Relaxed structures: HfSi

Films of HfSi with (100) faces were cut to different thicknesses. Each has the bulk's composition, and bare surfaces. The in-plane lattice was held at the bulk's, and all atoms relaxed.

HfSi (Pnma), relaxed in PBE:
{"group": "Pnma", "cell": {"a": 6.899, "b": 3.794, "c": 5.248}, "sites": [["Hf", "4c", 0.1756, 0.25, 0.1263], ["Si", "4c", 0.0432, 0.25, 0.64]]}

The (100) surface of HfSi (Pnma), 3.4 Å film, relaxed in PBE:
4
Lattice="3.794 0 0 0 5.2476 0 0 0 15.4225" pbc="T T F"
Hf 0.948 2.044 6.739
Si 0.948 4.615 7.223
Si 2.845 0.633 8.199
Hf 2.845 3.203 8.684

The (100) surface of HfSi (Pnma), 6.9 Å film, relaxed in PBE:
8
Lattice="3.794 0 0 0 5.2476 0 0 0 18.8718" pbc="T T F"
Hf 0.948 2.014 6.816
Si 0.948 4.584 7.215
Si 2.845 0.649 7.995
Hf 2.845 3.248 8.945
Hf 0.948 0.624 9.927
Si 0.948 3.273 10.877
Si 2.845 1.96 11.657
Hf 2.845 4.638 12.055

The (100) surface of HfSi (Pnma), 10.3 Å film, relaxed in PBE:
12
Lattice="3.794 0 0 0 5.2476 0 0 0 22.3211" pbc="T T F"
Hf 0.948 2.039 6.813
Si 0.948 4.61 7.217
Si 2.845 0.69 7.992
Hf 2.845 3.273 8.928
Hf 0.948 0.663 9.934
Si 0.948 3.348 10.867
Si 2.845 1.899 11.454
Hf 2.845 4.585 12.388
Hf 0.948 1.974 13.393
Si 0.948 4.558 14.329
Si 2.845 0.638 15.104
Hf 2.845 3.209 15.508

The (100) surface of HfSi (Pnma), 13.8 Å film, relaxed in PBE:
16
Lattice="3.794 0 0 0 5.2476 0 0 0 25.7704" pbc="T T F"
Hf 0.948 2.018 6.814
Si 0.948 4.59 7.22
Si 2.845 0.668 7.993
Hf 2.845 3.254 8.922
Hf 0.948 0.654 9.94
Si 0.948 3.343 10.858
Si 2.845 1.886 11.454
Hf 2.845 4.577 12.367
Hf 0.948 1.954 13.403
Si 0.948 4.51 14.316
Si 2.845 0.719 14.912
Hf 2.845 3.277 15.83
Hf 0.948 0.63 16.848
Si 0.948 3.292 17.777
Si 2.845 1.966 18.551
Hf 2.845 4.642 18.956
